Relaxed structures: Sr2W2N5

In Sr2W2N5, every Sr atom was replaced by Ca or Pb. Each began in the structure of Sr2W2N5, and the atoms and the lattice relaxed within its symmetry.

Sr2W2N5 (C2/m), unstable to distortion according to a learned potential, relaxed in r2SCAN (VASP):
{"group": "C2/m", "cell": {"a": 11.809, "b": 3.896, "c": 6.223, "beta": 100.5}, "sites": [["N", "2a", 0, 0, 0], ["N", "4i", 0.1228, 0, 0.6011], ["N", "4i", 0.1769, 0.5, 0.9806], ["Sr", "4i", 0.0876, 0.5, 0.3176], ["W", "4i", 0.1478, 0, 0.8925]]}

Ca2W2N5 (C2/m), held on the lattice of Sr2W2N5, relaxed in PBEsol (VASP):
{"group": "C2/m", "cell": {"a": 11.815, "b": 3.867, "c": 6.172, "beta": 100.57}, "sites": [["Ca", "4i", 0.0859, 0.5, 0.3087], ["N", "2a", 0, 0, 0], ["N", "4i", 0.1199, 0, 0.593], ["N", "4i", 0.176, 0.5, 0.9909], ["W", "4i", 0.1468, 0, 0.8893]]}

Ca2W2N5 (C2/m), held on the lattice of Sr2W2N5, relaxed in r2SCAN (VASP):
{"group": "C2/m", "cell": {"a": 11.808, "b": 3.896, "c": 6.223, "beta": 100.5}, "sites": [["Ca", "4i", 0.0912, 0.5, 0.3139], ["N", "2a", 0, 0, 0], ["N", "4i", 0.1237, 0, 0.595], ["N", "4i", 0.1764, 0.5, 0.9887], ["W", "4i", 0.1469, 0, 0.8886]]}
